Relaxed structures from a DFT study of interstitial Co in HfO2 (Pca21)

They can include metastable forms and reference structures, such as a clean host or a free molecule. Learned potentials proposed many of the starting structures, and made any amorphous part.

A periodic cell (CoHf64O128, charge +5, atomic moments summing to 1.8 μB), relaxed in r2SCAN:
193
Lattice="0 10.0601 10.1175 0 10.0601 -10.1175 -10.4923 10.0601 0" pbc="T T T"
O -3.802 14.912 -8.855
O -1.006 10.158 -8.815
O -6.424 15.326 -8.845
O -1.83 12.859 -8.341
O -7.113 18.035 -8.315
Hf -5.399 13.942 -7.576
Hf -7.998 16.282 -7.584
Hf -2.787 11.23 -7.515
Hf -0.237 8.773 -7.445
O -9.32 20.015 -6.425
O -1.454 10.208 -6.273
O -4.013 14.914 -6.318
O -6.648 15.289 -6.326
O -6.649 20.202 -6.267
O -3.335 12.234 -5.754
O -5.931 12.93 -5.767
O -0.736 12.916 -5.808
O -8.612 17.309 -5.835
O -3.325 17.293 -5.797
O -5.939 17.905 -5.804
O -0.738 7.843 -5.723
O -8.66 22.355 -5.639
Hf -7.671 13.916 -5.059
Hf -2.492 8.86 -5.008
Hf -5.077 11.246 -5.031
Hf -2.44 13.924 -5.042
Hf -10.297 16.224 -5.029
Hf -5.044 16.259 -5.05
Hf -7.679 18.88 -4.991
Hf -10.39 21.315 -5.012
O -1.188 5.226 -3.781
O -3.838 9.872 -3.784
O -1.219 10.235 -3.777
O -9.057 14.902 -3.791
O -3.832 14.884 -3.778
O -6.434 15.275 -3.805
O -1.206 15.274 -3.785
O -9.079 19.932 -3.843
O -3.818 19.939 -3.787
O -6.433 20.3 -3.778
O -9.069 24.953 -3.786
O -6.449 10.249 -3.724
O -1.876 12.901 -3.281
O -9.739 17.277 -3.26
O -7.12 17.935 -3.253
O -1.9 17.939 -3.252
O -7.11 22.967 -3.292
O -1.898 7.893 -3.216
O -4.519 12.226 -3.204
O -7.122 12.917 -3.226
O -4.512 17.262 -3.247
O -9.791 22.266 -3.204
Hf -8.053 11.217 -2.631
Hf -2.733 11.223 -2.564
Hf -5.368 13.946 -2.581
Hf -0.165 3.861 -2.536
Hf -2.759 6.201 -2.514
Hf -5.372 8.845 -2.533
Hf -0.136 8.902 -2.529
Hf -0.146 13.906 -2.507
Hf -8.023 16.285 -2.54
Hf -2.777 16.27 -2.523
Hf -5.372 18.959 -2.503
Hf -8.012 21.292 -2.531
O -1.381 5.221 -1.259
O -3.961 9.842 -1.278
O -1.366 10.267 -1.256
O -9.266 14.925 -1.267
O -6.593 15.271 -1.295
O -1.387 15.294 -1.26
O -9.232 19.921 -1.28
O -6.621 20.318 -1.254
O -9.252 24.96 -1.265
O -4.032 14.872 -1.242
O -4.003 19.935 -1.247
O -6.763 10.344 -1.129
O -3.226 12.297 -0.776
O -8.571 27.295 -0.78
O -0.657 2.863 -0.735
O -3.302 7.211 -0.716
O -5.938 7.933 -0.713
O -0.651 7.898 -0.729
O -8.539 12.311 -0.744
O -0.658 12.944 -0.695
O -8.524 17.236 -0.701
O -3.301 17.258 -0.713
O -5.921 17.944 -0.718
O -0.695 17.938 -0.741
O -8.527 22.304 -0.733
O -3.302 22.322 -0.741
O -5.918 22.99 -0.71
O -6.051 12.771 -0.502
Hf -2.429 3.871 -0.014
Hf -5.03 6.199 -0.004
Hf -7.702 8.726 0.004
Hf -2.359 8.862 0.007
Hf -10.369 11.221 -0.018
Hf -4.704 11.229 0.022
Hf -2.377 13.969 0.02
Hf -7.742 14.17 -0.036
Hf -10.312 16.304 0.019
Hf -5.021 16.294 0.012
Hf -2.411 18.93 0.019
Hf -7.655 18.959 0.008
Hf -10.263 21.304 -0.002
Hf -5.028 21.306 0.015
Hf -7.67 23.983 0.01
Hf -10.306 26.318 -0.02
Co -7.262 11.508 0.273
O -8.582 10.375 1.066
O -1.205 5.238 1.27
O -3.67 9.916 1.287
O -1.118 10.261 1.287
O -6.182 10.432 1.306
O -3.786 14.923 1.278
O -9.071 14.95 1.295
O -6.444 15.228 1.263
O -1.155 15.306 1.285
O -9.01 19.956 1.263
O -3.733 19.963 1.287
O -6.384 20.313 1.286
O -9.041 25.03 1.272
O -7.396 12.795 1.601
O -9.659 27.51 1.673
O -4.5 7.231 1.789
O -1.862 7.885 1.802
O -9.875 12.307 1.843
O -4.426 12.306 1.797
O -1.862 12.93 1.809
O -9.753 17.281 1.819
O -4.519 17.264 1.816
O -7.129 17.949 1.819
O -1.904 17.918 1.83
O -9.724 22.327 1.804
O -4.47 22.332 1.819
O -7.117 22.991 1.812
Hf -2.778 6.231 2.534
Hf -0.125 8.904 2.545
Hf -0.127 13.922 2.543
Hf -5.337 13.963 2.536
Hf -8 21.301 2.546
Hf -0.188 3.984 2.584
Hf -5.341 8.855 2.59
Hf -2.696 11.266 2.599
Hf -8.021 16.323 2.583
Hf -2.773 16.255 2.556
Hf -5.387 18.948 2.551
Hf -7.965 11.306 2.909
O -1.41 5.244 3.808
O -4.021 9.903 3.808
O -1.383 10.25 3.828
O -9.267 14.925 3.82
O -4.041 14.877 3.799
O -6.62 15.252 3.791
O -1.396 15.271 3.811
O -9.254 19.945 3.792
O -4.047 19.94 3.818
O -6.64 20.316 3.832
O -9.249 24.988 3.789
O -6.124 12.741 4.075
O -0.685 7.897 4.35
O -0.697 12.907 4.331
O -3.332 17.247 4.342
O -5.943 17.938 4.345
O -3.35 12.267 4.356
O -8.555 17.266 4.361
O -8.558 22.295 4.363
Hf -2.424 8.881 5.086
Hf -5.05 11.231 5.087
Hf -2.424 13.916 5.09
Hf -7.678 13.975 5.105
Hf -10.324 16.292 5.101
Hf -5.056 16.268 5.069
Hf -7.673 18.942 5.068
Hf -10.309 21.289 5.06
O -3.811 14.921 6.325
O -6.434 15.27 6.32
O -9.073 19.917 6.303
O -1.193 10.259 6.35
O -4.511 12.255 6.837
O -1.884 12.922 6.874
O -9.761 17.265 6.873
O -4.511 17.279 6.86
O -7.131 17.95 6.891
O -9.756 22.297 6.882
Hf -0.165 8.878 7.594
Hf -2.775 11.235 7.597
Hf -5.385 13.913 7.619
Hf -8.019 16.243 7.571
O -9.309 19.956 8.849
O -1.413 10.264 8.892
O -3.999 14.911 8.855
O -6.627 15.295 8.853

A periodic cell (CoHf32O64, charge -1), relaxed in r2SCAN:
97
Lattice="10.4923 0 0 5.2462 -10.0601 0 5.2462 0 -10.1175" pbc="T T T"
Hf 15.909 -8.896 -10.113
Hf 13.281 -6.219 -10.098
Hf 18.533 -6.2 -10.101
Hf 10.653 -3.861 -10.108
Hf 15.922 -3.87 -10.102
Hf 13.282 -1.202 -10.103
O 14.527 -9.873 -8.862
O 19.787 -9.886 -8.853
O 11.907 -5.225 -8.851
O 6.665 -0.197 -8.876
O 11.916 -0.175 -8.896
O 17.177 -5.209 -8.83
O 14.541 -4.859 -8.844
O 9.302 -4.844 -8.832
O 8.573 -2.189 -8.373
O 11.197 -7.905 -8.31
O 16.45 -7.887 -8.311
O 8.59 -7.2 -8.311
O 13.817 -7.212 -8.3
O 5.966 -2.869 -8.296
O 11.221 -2.844 -8.329
O 13.828 -2.172 -8.282
Hf 12.947 -8.91 -7.591
Hf 18.209 -8.898 -7.608
Hf 10.318 -6.228 -7.577
Hf 15.569 -6.22 -7.565
Hf 12.941 -3.862 -7.581
Hf 5.11 -1.172 -7.596
Hf 10.326 -1.171 -7.592
Hf 7.72 -3.837 -7.546
O 11.816 -0.15 -6.425
O 14.338 -9.873 -6.346
O 9.151 -9.846 -6.343
O 11.719 -5.257 -6.336
O 6.442 -5.227 -6.311
O 9.048 -4.931 -6.315
O 14.325 -4.845 -6.319
O 6.493 -0.2 -6.345
O 9.655 -2.385 -5.992
O 7.151 -7.901 -5.785
O 12.411 -7.905 -5.773
O 15.014 -7.222 -5.776
O 12.402 -2.88 -5.776
O 4.562 -2.182 -5.799
O 9.793 -7.219 -5.75
O 7.155 -2.866 -5.736
Hf 15.883 -8.967 -5.06
Hf 10.688 -8.915 -5.068
Hf 13.301 -6.225 -5.054
Hf 13.376 -1.168 -5.082
Hf 8.009 -6.253 -5.044
Hf 10.634 -3.999 -5.018
Hf 5.421 -3.866 -5.05
Hf 8.148 -1.178 -4.986
Co 10.886 -1.603 -4.85
O 9.267 -9.869 -3.803
O 11.879 -5.273 -3.792
O 6.633 -5.246 -3.788
O 9.236 -4.867 -3.761
O 14.512 -4.844 -3.795
O 6.621 -0.219 -3.805
O 11.874 -0.222 -3.841
O 14.393 -9.692 -3.713
O 3.323 -2.175 -3.258
O 5.942 -7.902 -3.247
O 11.172 -7.907 -3.235
O 8.557 -7.22 -3.221
O 13.778 -7.149 -3.199
O 5.916 -2.897 -3.221
O 11.192 -2.94 -3.154
O 8.483 -2.167 -3.157
Hf 7.671 -8.904 -2.53
Hf 12.904 -8.878 -2.515
Hf 5.054 -6.222 -2.526
Hf 10.304 -6.226 -2.501
Hf 7.663 -3.891 -2.503
Hf 12.937 -3.87 -2.526
Hf 5.076 -1.18 -2.538
Hf 10.225 -1.169 -2.527
O 9.069 -9.878 -1.279
O 6.44 -5.235 -1.257
O 11.699 -5.242 -1.251
O 1.191 -0.192 -1.292
O 6.437 -0.192 -1.276
O 14.293 -9.886 -1.231
O 9.065 -4.861 -1.247
O 3.83 -4.848 -1.249
O 7.164 -7.903 -0.719
O 12.402 -7.886 -0.688
O 4.539 -7.214 -0.712
O 9.781 -7.211 -0.704
O 1.923 -2.876 -0.712
O 7.152 -2.882 -0.701
O 4.543 -2.177 -0.735
O 9.772 -2.202 -0.681
Hf 5.411 -8.902 -0.008
Hf 2.795 -1.19 -0.019

A periodic cell (CoHf64O128, charge +2, atomic moments summing to 1 μB), relaxed in r2SCAN:
193
Lattice="0 10.0601 10.1175 0 10.0601 -10.1175 -10.4923 10.0601 0" pbc="T T T"
O -9.061 19.954 -8.854
O -1.214 10.221 -8.846
O -3.832 14.89 -8.848
O -6.459 15.267 -8.847
O -1.919 12.898 -8.314
O -7.117 17.908 -8.235
Hf -0.18 8.874 -7.577
Hf -2.805 11.235 -7.564
Hf -5.409 13.905 -7.573
Hf -8.054 16.222 -7.567
O -1.42 10.235 -6.319
O -4.033 14.895 -6.318
O -6.661 15.273 -6.323
O -9.295 19.922 -6.328
O -0.714 7.865 -5.793
O -3.332 12.224 -5.769
O -5.956 12.909 -5.772
O -0.716 12.908 -5.776
O -8.592 17.253 -5.794
O -3.351 17.267 -5.794
O -8.593 22.279 -5.783
O -5.946 17.949 -5.744
Hf -2.458 8.873 -5.052
Hf -7.701 13.92 -5.071
Hf -2.451 13.91 -5.058
Hf -7.711 18.935 -5.051
Hf -5.074 11.224 -5.04
Hf -10.332 16.254 -5.044
Hf -5.083 16.257 -5.045
Hf -10.34 21.275 -5.049
O -1.222 5.202 -3.796
O -3.816 9.854 -3.771
O -6.412 10.183 -3.797
O -1.217 10.233 -3.789
O -9.089 14.884 -3.799
O -3.848 14.876 -3.792
O -6.469 15.268 -3.798
O -1.219 15.279 -3.785
O -9.093 19.919 -3.795
O -3.856 19.917 -3.788
O -6.475 20.301 -3.79
O -9.115 24.918 -3.815
O -1.926 7.865 -3.254
O -7.157 12.925 -3.281
O -2.012 17.902 -3.289
O -4.55 12.219 -3.24
O -1.933 12.91 -3.246
O -9.802 17.246 -3.248
O -4.578 17.228 -3.23
O -7.192 17.936 -3.246
O -9.808 22.275 -3.243
O -7.187 22.973 -3.245
Hf -0.195 3.853 -2.526
Hf -2.804 6.191 -2.523
Hf -5.378 8.877 -2.498
Hf -0.185 8.87 -2.519
Hf -2.802 11.225 -2.518
Hf -8.037 11.347 -2.491
Hf -5.421 13.913 -2.534
Hf -0.207 13.884 -2.525
Hf -2.842 16.214 -2.516
Hf -8.055 16.252 -2.523
Hf -5.449 18.927 -2.52
Hf -8.06 21.279 -2.524
O -1.427 5.196 -1.268
O -6.801 10.136 -1.279
O -1.442 10.229 -1.257
O -9.3 14.882 -1.264
O -4.062 14.877 -1.256
O -6.674 15.249 -1.265
O -1.439 15.256 -1.259
O -9.309 19.923 -1.258
O -6.7 20.29 -1.261
O -9.295 24.981 -1.268
O -4.081 9.889 -1.247
O -4.104 19.924 -1.248
O -1.545 20.263 -1.243
O -6.002 12.85 -0.764
O -0.735 2.822 -0.735
O -3.329 7.199 -0.728
O -5.92 7.872 -0.678
O -0.715 7.873 -0.713
O -8.608 12.229 -0.714
O -3.337 12.23 -0.707
O -0.72 12.906 -0.716
O -8.589 17.244 -0.715
O -3.364 17.245 -0.725
O -5.982 17.929 -0.71
O -0.785 17.901 -0.714
O -8.594 22.289 -0.715
O -3.368 22.297 -0.726
O -5.972 22.96 -0.718
Hf -2.466 3.842 0.006
Hf -5.064 6.187 0.018
Hf -2.451 8.868 0.024
Hf -10.361 11.236 0.035
Hf -5.056 11.255 0.041
Hf -7.711 13.919 0.012
Hf -2.465 13.905 0.015
Hf -10.33 16.254 0.007
Hf -5.096 16.257 0.006
Hf -7.719 18.931 0.01
Hf -10.334 21.279 0.006
Hf -5.105 21.284 0.012
Hf -7.7 23.939 0.03
Hf -10.359 26.303 0
Hf -2.527 18.917 0.053
Hf -7.623 8.851 0.189
O -1.216 5.202 1.265
O -3.81 9.872 1.285
O -6.411 10.221 1.285
O -1.204 10.24 1.273
O -9.084 14.892 1.267
O -3.838 14.899 1.271
O -6.466 15.263 1.264
O -1.204 15.286 1.259
O -9.089 19.925 1.282
O -3.852 19.933 1.288
O -6.472 20.298 1.264
O -9.092 24.966 1.251
O -9.735 27.365 1.714
O -4.524 7.192 1.811
O -1.911 7.879 1.822
O -9.797 12.231 1.808
O -4.53 12.241 1.805
O -7.159 12.897 1.798
O -1.918 12.921 1.814
O -9.793 17.253 1.816
O -4.538 17.266 1.799
O -7.171 17.944 1.83
O -1.92 17.927 1.831
O -9.789 22.292 1.811
O -4.548 22.285 1.819
O -7.169 22.972 1.821
Hf -0.18 3.852 2.538
Hf -2.793 6.191 2.536
Hf -0.173 8.876 2.543
Hf -2.78 11.238 2.541
Hf -5.426 13.917 2.536
Hf -0.181 13.908 2.529
Hf -8.054 16.258 2.537
Hf -2.807 16.252 2.548
Hf -5.417 18.945 2.525
Hf -8.055 21.293 2.532
Hf -5.37 8.865 2.577
Hf -8.045 11.24 2.554
O -1.411 5.219 3.801
O -4.029 9.875 3.806
O -6.663 10.234 3.797
O -1.412 10.246 3.794
O -9.293 14.901 3.793
O -4.05 14.891 3.797
O -6.668 15.266 3.794
O -1.424 15.252 3.792
O -9.281 19.924 3.831
O -4.044 19.918 3.811
O -6.654 20.315 3.777
O -9.292 24.956 3.784
O -3.344 12.227 4.343
O -5.971 12.897 4.328
O -0.715 12.895 4.334
O -3.342 17.245 4.348
O -8.592 17.258 4.344
O -5.954 17.931 4.328
O -8.587 22.286 4.346
O -0.723 7.886 4.356
Hf -2.486 8.892 5.032
Hf -7.702 13.884 5.042
Hf -7.662 18.949 4.977
Hf -5.096 11.219 5.067
Hf -2.47 13.905 5.067
Hf -5.076 16.247 5.06
Hf -10.338 16.264 5.056
Hf -10.335 21.313 5.066
O -1.242 10.252 6.32
O -3.847 14.891 6.324
O -6.467 15.242 6.319
O -8.956 19.881 6.384
O -7.164 17.83 6.823
O -4.569 12.223 6.863
O -1.933 12.903 6.867
O -9.794 17.289 6.917
O -4.566 17.251 6.868
O -9.793 22.276 6.859
Hf -0.452 8.854 7.626
Hf -2.849 11.243 7.6
Hf -5.421 13.891 7.604
Hf -8.03 16.067 7.557
Co -8.485 18.69 7.815
O -9.458 19.94 8.81
O -4.051 14.894 8.855
O -6.678 15.245 8.862
O -8.525 17.375 9.247

A periodic cell (CoHf32O64, charge +5), relaxed in HSE06:
97
Lattice="10.4923 0 0 5.2462 -10.0601 0 5.2462 0 -10.1175" pbc="T T T"
Hf 16.319 -8.887 -10.093
Hf 18.573 -6.144 -10.11
Hf 13.371 -1.243 -10.097
Co 13.726 -8.618 -9.846
O 12.421 -9.719 -9.066
O 14.512 -4.896 -8.851
O 20.044 -9.968 -8.785
O 14.81 -9.675 -8.837
O 11.854 -5.178 -8.829
O 17.168 -5.141 -8.84
O 9.252 -4.755 -8.842
O 12.14 -0.101 -8.826
O 13.552 -7.34 -8.534
O 6.052 -2.689 -8.455
O 8.705 -7.244 -8.371
O 16.615 -7.774 -8.337
O 11.221 -2.813 -8.339
O 13.854 -2.234 -8.297
O 8.587 -2.065 -8.324
O 11.145 -7.813 -8.249
Hf 15.635 -6.172 -7.594
Hf 7.7 -3.786 -7.593
Hf 18.269 -8.83 -7.457
Hf 10.246 -6.056 -7.536
Hf 12.921 -3.845 -7.534
Hf 10.366 -1.194 -7.543
Hf 5.018 -1.301 -7.421
Hf 13.013 -8.8 -7.185
O 6.417 -0.116 -6.416
O 14.319 -9.987 -6.267
O 6.432 -5.23 -6.332
O 11.69 -5.216 -6.294
O 14.34 -4.879 -6.327
O 9.031 -4.832 -6.309
O 11.669 -0.156 -6.313
O 9.031 -9.926 -6.221
O 14.783 -7.405 -6.091
O 7.051 -2.823 -5.853
O 9.69 -7.244 -5.831
O 12.366 -2.866 -5.783
O 9.744 -2.234 -5.835
O 17.558 -7.854 -5.749
O 4.462 -2.227 -5.704
O 12.275 -7.851 -5.6
Hf 15.859 -8.898 -5.053
Hf 10.558 -8.895 -4.99
Hf 8.017 -6.204 -5.024
Hf 13.268 -6.161 -5.028
Hf 5.393 -3.903 -5.034
Hf 10.627 -3.854 -5.025
Hf 8.014 -1.255 -5.023
Hf 13.219 -1.226 -4.985
O 14.493 -9.897 -3.784
O 11.854 -5.268 -3.775
O 6.626 -5.217 -3.792
O 9.26 -4.872 -3.792
O 14.483 -4.851 -3.798
O 6.61 -0.218 -3.848
O 11.838 -0.2 -3.809
O 9.228 -9.897 -3.695
O 5.951 -7.886 -3.261
O 13.874 -7.235 -3.335
O 5.966 -2.864 -3.258
O 11.211 -2.864 -3.278
O 8.588 -2.21 -3.291
O 11.158 -7.953 -3.161
O 8.589 -7.224 -3.244
O 3.322 -2.178 -3.188
Hf 7.656 -8.915 -2.622
Hf 12.974 -8.919 -2.601
Hf 10.343 -6.216 -2.561
Hf 5.059 -6.206 -2.527
Hf 7.705 -3.86 -2.545
Hf 12.928 -3.888 -2.547
Hf 5.114 -1.22 -2.539
Hf 10.318 -1.188 -2.528
O 6.461 -5.194 -1.275
O 9.129 -4.87 -1.291
O 3.85 -4.822 -1.266
O 1.179 -0.188 -1.267
O 6.53 -0.242 -1.288
O 14.334 -9.864 -1.234
O 11.689 -5.28 -1.243
O 8.951 -9.757 -1.114
O 12.529 -7.82 -0.819
O 12.392 -2.926 -0.772
O 9.79 -2.215 -0.771
O 7.207 -7.833 -0.733
O 4.604 -7.172 -0.73
O 7.185 -2.892 -0.714
O 4.535 -2.1 -0.712
O 9.673 -7.366 -0.477
Hf 5.355 -8.909 -0.036
Hf 7.961 -5.958 -0.031
Hf 10.672 -3.874 -0.015
Hf 5.408 -3.804 -0.009
Hf 2.75 -1.327 -0.016

A periodic cell (CoHf32O64, charge +4, net moment 1 μB), relaxed in HSE06:
97
Lattice="10.4923 0 0 5.2462 -10.0601 0 5.2462 0 -10.1175" pbc="T T T"
Hf 13.315 -6.208 -10.116
O 11.898 -5.206 -8.871
O 9.247 -4.876 -8.887
O 14.522 -4.818 -8.873
O 6.722 -0.174 -8.86
O 11.857 -0.238 -8.882
O 14.541 -9.866 -8.841
O 19.951 -9.786 -8.764
O 17.18 -5.28 -8.845
O 16.315 -7.809 -8.438
O 5.981 -2.933 -8.369
O 8.581 -2.232 -8.385
O 11.137 -7.83 -8.332
O 13.742 -7.163 -8.307
O 11.182 -2.889 -8.319
O 13.832 -2.132 -8.33
O 8.653 -7.392 -8.168
Hf 15.527 -6.142 -7.594
Hf 10.385 -5.984 -7.63
Hf 7.696 -3.88 -7.611
Hf 12.95 -3.826 -7.602
Hf 5.102 -1.343 -7.612
Hf 10.228 -1.235 -7.575
Hf 12.98 -8.874 -7.542
Hf 17.748 -8.871 -7.549
Co 9.851 -8.653 -7.379
O 11.146 -9.742 -6.566
O 8.745 -9.825 -6.451
O 14.029 -10.047 -6.288
O 6.446 -5.166 -6.324
O 11.723 -5.188 -6.319
O 9.092 -4.912 -6.336
O 14.331 -4.803 -6.324
O 11.404 -0.073 -6.305
O 9.851 -7.404 -6.049
O 14.991 -7.239 -5.871
O 7.08 -2.727 -5.922
O 17.536 -7.81 -5.777
O 12.393 -2.807 -5.833
O 9.763 -2.267 -5.78
O 4.542 -2.125 -5.814
O 12.422 -7.852 -5.697
Hf 7.993 -6.187 -5.072
Hf 5.407 -3.836 -5.068
Hf 13.339 -6.199 -5.049
Hf 10.711 -3.865 -5.019
Hf 13.277 -1.19 -5.043
Hf 15.831 -8.809 -4.912
Hf 8.111 -1.339 -4.897
Hf 10.722 -8.726 -4.714
O 6.727 -0.136 -3.89
O 9.34 -9.951 -3.823
O 6.692 -5.242 -3.808
O 11.942 -5.243 -3.786
O 9.286 -4.873 -3.81
O 14.582 -4.859 -3.786
O 11.972 -0.164 -3.804
O 14.605 -9.959 -3.71
O 8.836 -7.364 -3.523
O 13.971 -7.291 -3.325
O 11.274 -2.881 -3.269
O 6.08 -2.83 -3.341
O 3.399 -2.228 -3.325
O 6.079 -7.864 -3.212
O 8.682 -2.245 -3.167
O 11.367 -7.845 -3.058
Hf 7.791 -8.902 -2.562
Hf 13.077 -8.919 -2.473
Hf 5.115 -6.205 -2.507
Hf 10.359 -6.154 -2.5
Hf 7.732 -3.913 -2.514
Hf 13.012 -3.876 -2.525
Hf 5.123 -1.23 -2.547
Hf 10.424 -1.24 -2.469
O 9.145 -9.893 -1.295
O 11.78 -5.268 -1.258
O 6.503 -5.218 -1.269
O 3.873 -4.884 -1.268
O 9.145 -4.852 -1.28
O 1.312 -0.208 -1.299
O 6.529 -0.233 -1.329
O 14.412 -9.905 -1.188
O 7.202 -7.889 -0.752
O 9.762 -7.226 -0.796
O 1.931 -2.863 -0.767
O 4.557 -2.199 -0.79
O 12.471 -7.971 -0.653
O 4.551 -7.233 -0.732
O 7.176 -2.874 -0.735
O 9.823 -2.178 -0.667
Hf 5.505 -8.921 -0.119
Hf 10.646 -8.926 -0.081
Hf 13.287 -6.244 -0.032
Hf 10.71 -3.888 -0.031
Hf 5.421 -3.848 -0.023
Hf 2.821 -1.177 -0.008
Hf 8.022 -1.223 -0.019

A periodic cell (CoHf32O64, charge +3), relaxed in HSE06:
97
Lattice="10.4923 0 0 5.2462 -10.0601 0 5.2462 0 -10.1175" pbc="T T T"
Hf 13.315 -6.212 -10.111
O 11.91 -5.201 -8.867
O 9.258 -4.88 -8.881
O 14.529 -4.822 -8.872
O 6.723 -0.18 -8.862
O 11.856 -0.241 -8.88
O 14.538 -9.864 -8.846
O 19.937 -9.829 -8.805
O 17.181 -5.277 -8.846
O 11.153 -7.812 -8.354
O 16.323 -7.821 -8.429
O 5.977 -2.922 -8.362
O 8.58 -2.235 -8.387
O 13.757 -7.165 -8.306
O 11.178 -2.883 -8.312
O 13.827 -2.156 -8.341
O 8.643 -7.393 -8.185
Hf 12.951 -8.87 -7.551
Hf 15.534 -6.15 -7.598
Hf 10.384 -6.017 -7.619
Hf 7.699 -3.883 -7.612
Hf 12.949 -3.83 -7.601
Hf 5.082 -1.322 -7.61
Hf 10.224 -1.228 -7.576
Hf 17.784 -8.881 -7.545
Co 9.845 -8.667 -7.387
O 11.159 -9.764 -6.56
O 8.742 -9.879 -6.451
O 14.023 -10.049 -6.307
O 6.457 -5.181 -6.325
O 11.73 -5.192 -6.318
O 9.096 -4.884 -6.333
O 14.336 -4.806 -6.324
O 11.394 -0.074 -6.307
O 9.843 -7.343 -6.003
O 15.003 -7.231 -5.861
O 7.091 -2.746 -5.912
O 17.548 -7.824 -5.771
O 12.396 -2.81 -5.831
O 9.771 -2.255 -5.774
O 4.544 -2.144 -5.806
O 12.436 -7.856 -5.704
Hf 8.029 -6.204 -5.084
Hf 13.336 -6.198 -5.051
Hf 5.419 -3.847 -5.068
Hf 10.711 -3.864 -5.025
Hf 13.279 -1.188 -5.044
Hf 15.836 -8.81 -4.922
Hf 8.105 -1.331 -4.91
Hf 10.714 -8.722 -4.768
O 6.722 -0.143 -3.884
O 9.337 -9.933 -3.826
O 6.701 -5.246 -3.807
O 11.945 -5.238 -3.783
O 9.295 -4.871 -3.809
O 14.583 -4.855 -3.785
O 11.965 -0.168 -3.804
O 14.593 -9.951 -3.731
O 8.791 -7.336 -3.467
O 13.958 -7.282 -3.316
O 11.272 -2.877 -3.268
O 6.071 -2.831 -3.334
O 3.396 -2.219 -3.307
O 6.057 -7.871 -3.208
O 8.675 -2.242 -3.177
O 11.349 -7.845 -3.084
Hf 7.78 -8.9 -2.558
Hf 5.12 -1.218 -2.553
Hf 13.059 -8.918 -2.486
Hf 5.114 -6.201 -2.505
Hf 10.357 -6.159 -2.497
Hf 7.728 -3.909 -2.511
Hf 13.009 -3.873 -2.52
Hf 10.416 -1.229 -2.484
O 9.142 -9.888 -1.296
O 11.775 -5.266 -1.254
O 6.499 -5.215 -1.264
O 3.869 -4.881 -1.262
O 9.136 -4.852 -1.276
O 1.304 -0.211 -1.295
O 6.526 -0.23 -1.324
O 14.41 -9.899 -1.217
O 7.209 -7.889 -0.754
O 9.775 -7.222 -0.779
O 1.937 -2.864 -0.759
O 4.562 -2.195 -0.786
O 12.469 -7.963 -0.665
O 4.556 -7.234 -0.733
O 7.181 -2.865 -0.731
O 9.827 -2.179 -0.684
Hf 5.5 -8.922 -0.099
Hf 10.651 -8.927 -0.075
Hf 13.301 -6.253 -0.014
Hf 10.709 -3.884 -0.025
Hf 5.426 -3.843 -0.012
Hf 2.822 -1.173 -0.01
Hf 8.044 -1.203 -0.013

A periodic cell (CoHf32O64, charge +2, net moment 1 μB), relaxed in HSE06:
97
Lattice="10.4923 0 0 5.2462 -10.0601 0 5.2462 0 -10.1175" pbc="T T T"
Hf 10.621 -8.873 -10.082
Hf 16.197 -8.868 -10.09
Hf 18.57 -6.154 -10.109
Hf 10.661 -3.822 -10.111
Hf 8.014 -1.277 -10.085
Hf 13.333 -1.205 -10.105
Co 13.727 -8.612 -9.899
O 14.657 -9.854 -8.876
O 17.156 -5.201 -8.851
O 14.52 -4.862 -8.852
O 19.837 -9.893 -8.817
O 11.898 -5.181 -8.844
O 9.287 -4.819 -8.848
O 12.02 -0.155 -8.831
O 6.765 -0.109 -8.844
O 13.75 -7.317 -8.465
O 11.173 -7.881 -8.267
O 16.513 -7.862 -8.301
O 8.591 -7.197 -8.327
O 5.993 -2.821 -8.348
O 11.218 -2.821 -8.323
O 8.594 -2.171 -8.309
O 13.853 -2.192 -8.302
Hf 10.308 -6.198 -7.569
Hf 15.586 -6.206 -7.6
Hf 7.706 -3.859 -7.574
Hf 12.935 -3.833 -7.555
Hf 5.082 -1.198 -7.553
Hf 10.343 -1.172 -7.564
Hf 18.251 -8.866 -7.522
Hf 12.868 -8.866 -7.398
O 9.071 -9.892 -6.27
O 14.303 -9.905 -6.309
O 6.441 -5.236 -6.337
O 11.702 -5.221 -6.315
O 14.331 -4.857 -6.339
O 9.069 -4.847 -6.312
O 6.42 -0.18 -6.285
O 11.693 -0.179 -6.319
O 14.955 -7.254 -5.888
O 9.753 -7.218 -5.783
O 7.144 -2.865 -5.789
O 12.394 -2.866 -5.772
O 4.52 -2.192 -5.783
O 9.778 -2.185 -5.792
O 7.143 -7.891 -5.748
O 12.349 -7.871 -5.697
Hf 15.882 -8.887 -5.073
Hf 5.406 -3.869 -5.065
Hf 10.609 -8.887 -4.993
Hf 8.033 -6.204 -5.041
Hf 13.282 -6.176 -5.043
Hf 10.641 -3.864 -5.044
Hf 8.031 -1.203 -5.034
Hf 13.271 -1.201 -5.036
O 14.518 -9.871 -3.79
O 6.639 -5.209 -3.798
O 11.877 -5.24 -3.787
O 9.266 -4.852 -3.786
O 14.508 -4.838 -3.805
O 6.643 -0.198 -3.789
O 11.872 -0.205 -3.806
O 9.249 -9.882 -3.734
O 5.937 -7.877 -3.279
O 13.84 -7.202 -3.278
O 11.196 -2.861 -3.252
O 5.951 -2.841 -3.265
O 11.191 -7.913 -3.198
O 8.582 -7.212 -3.25
O 3.33 -2.176 -3.235
O 8.582 -2.166 -3.249
Hf 7.645 -8.894 -2.603
Hf 12.98 -8.902 -2.565
Hf 7.695 -3.839 -2.552
Hf 5.07 -6.193 -2.53
Hf 10.323 -6.22 -2.518
Hf 12.93 -3.872 -2.548
Hf 5.086 -1.196 -2.519
Hf 10.33 -1.167 -2.515
O 6.462 -5.179 -1.275
O 11.711 -5.238 -1.257
O 3.85 -4.812 -1.271
O 9.109 -4.802 -1.282
O 6.498 -0.212 -1.269
O 1.183 -0.139 -1.253
O 14.328 -9.861 -1.244
O 8.964 -9.804 -1.185
O 12.505 -7.854 -0.761
O 7.155 -7.774 -0.776
O 4.579 -7.171 -0.72
O 9.784 -7.23 -0.653
O 1.911 -2.885 -0.747
O 7.176 -2.863 -0.723
O 9.815 -2.167 -0.716
O 4.541 -2.135 -0.721
Hf 8.006 -6.012 -0.031
Hf 10.676 -3.863 0.001
